Relaxed structures: TiF

In TiF at 10 GPa, every Ti atom was replaced by Co, Zr or Mo. Each began in the structure of TiF, and the atoms and the lattice relaxed at 10 GPa within its symmetry.

CoF (Fm-3m), at 10 GPa, spin-polarized, relaxed in LDA (Quantum ESPRESSO):
{"group": "Fm-3m", "cell": {"a": 4.275}, "sites": [["Co", "4a", 0, 0, 0], ["F", "4b", 0, 0, 0.5]]}

ZrF (Fm-3m), at 10 GPa, relaxed in LDA (Quantum ESPRESSO):
{"group": "Fm-3m", "cell": {"a": 4.661}, "sites": [["F", "4b", 0, 0, 0.5], ["Zr", "4a", 0, 0, 0]]}

MoF (Fm-3m), at 10 GPa, relaxed in LDA (Quantum ESPRESSO):
{"group": "Fm-3m", "cell": {"a": 4.509}, "sites": [["F", "4b", 0, 0, 0.5], ["Mo", "4a", 0, 0, 0]]}
